Relaxed structures: Ag2InSn

Films of Ag2InSn with (010) faces were cut to different thicknesses. Each has the bulk's composition, and bare surfaces. Indices refer to the conventional cell of the ordered crystal (P21/m). The in-plane lattice was held at the bulk's, and all atoms relaxed.

The (010) surface of Ag2InSn (P21/m), 4.9 Å film, relaxed in PBEsol (VASP):
8
Lattice="6.087 0.0678 0 -0.4315 5.7163 0 0 0 15.4581" pbc="T T F"
In 0.772 2.98 6.284
Ag 0.797 0.085 6.549
Sn 3.672 1.129 6.642
Ag 4.117 4.099 6.663
Ag 1.539 1.685 8.795
Sn 1.983 4.655 8.816
Ag 4.859 5.699 8.909
In 4.884 2.804 9.174

The (010) surface of Ag2InSn (P21/m), 7.4 Å film, relaxed in PBEsol (VASP):
12
Lattice="6.087 0.0678 0 -0.4315 5.7163 0 0 0 17.9162" pbc="T T F"
Sn 3.642 1.17 6.42
In 0.878 3.057 6.364
Ag 4.108 4.127 6.647
Ag 0.794 0.171 6.73
Ag 1.679 1.75 8.958
In 4.841 2.63 8.958
Sn 1.972 4.702 8.958
Ag 4.765 5.587 8.958
Ag 0.794 0.171 11.186
Ag 4.108 4.127 11.269
Sn 3.642 1.17 11.496
In 0.878 3.057 11.553

The (010) surface of Ag2InSn (P21/m), 9.8 Å film, relaxed in PBEsol (VASP):
16
Lattice="6.087 0.0678 0 -0.4315 5.7163 0 0 0 20.3743" pbc="T T F"
In 0.703 3.251 6.268
Sn 3.407 1.361 6.569
Ag 3.977 4.326 6.713
Ag 0.51 0.378 6.793
In 4.84 2.701 8.93
Sn 1.871 4.732 8.858
Ag 1.624 1.809 8.985
Ag 4.721 5.588 9.153
Ag 0.934 0.196 11.221
In 0.815 3.083 11.444
Ag 4.032 3.975 11.39
Sn 3.784 1.053 11.516
Ag 5.145 5.406 13.582
Ag 1.679 1.459 13.662
Sn 2.249 4.423 13.806
In 4.952 2.533 14.107
